Relaxed structures: HfZrS2Se2

In HfZrS2Se2, one S atom in 8 (next to 3 Hf) was replaced by Cl or As. All runs used one cell of 24 atoms, in which the atoms and the lattice relaxed.

HfZrS2Se2 (P3m1), relaxed in PBE+D3(BJ):
{"group": "P3m1", "cell": {"a": 3.676, "c": 11.808}, "sites": [["Hf", "1a", 0, 0, 0.9891], ["S", "1b", "1/3", "2/3", 0.8708], ["S", "1c", "2/3", "1/3", 0.6307], ["Se", "1b", "1/3", "2/3", 0.3714], ["Se", "1c", "2/3", "1/3", 0.127], ["Zr", "1a", 0, 0, 0.5112]]}

Cl substituting for S (next to 3 Hf) in HfZrS2Se2 (P3m1), 1 in 8, relaxed in PBE+D3(BJ):
{"group": "P3m1", "cell": {"a": 7.323, "c": 11.872}, "sites": [["Cl", "1a", 0, 0, 0.1353], ["Hf", "1b", "1/3", "2/3", 0.0102], ["Hf", "3d", 0.3445, 0.1723, 0.0069], ["S", "1c", "2/3", "1/3", 0.3701], ["S", "3d", 0.167, 0.3339, 0.3699], ["S", "3d", 0.5009, 0.0018, 0.1291], ["Se", "1a", 0, 0, 0.6294], ["Se", "1c", "2/3", "1/3", 0.8671], ["Se", "3d", 0.0001, 0.5001, 0.6296], ["Se", "3d", 0.1651, 0.3303, 0.8739], ["Zr", "1b", "1/3", "2/3", 0.4903], ["Zr", "3d", 0.3333, 0.1667, 0.4898]]}

As substituting for S (next to 3 Hf) in HfZrS2Se2 (P3m1), 1 in 8, spin-polarized, relaxed in PBE+D3(BJ):
{"group": "P3m1", "cell": {"a": 7.341, "c": 11.737}, "sites": [["As", "1a", 0, 0, 0.146], ["Hf", "1b", "1/3", "2/3", 0.0111], ["Hf", "3d", 0.3326, 0.1663, 0.0097], ["S", "1c", "2/3", "1/3", 0.3693], ["S", "3d", 0.0008, 0.5004, 0.1288], ["S", "3d", 0.1651, 0.3303, 0.368], ["Se", "1a", 0, 0, 0.6305], ["Se", "1c", "2/3", "1/3", 0.8696], ["Se", "3d", 0.0024, 0.5012, 0.6294], ["Se", "3d", 0.1671, 0.3341, 0.8699], ["Zr", "1b", "1/3", "2/3", 0.4862], ["Zr", "3d", 0.3336, 0.1668, 0.4899]]}
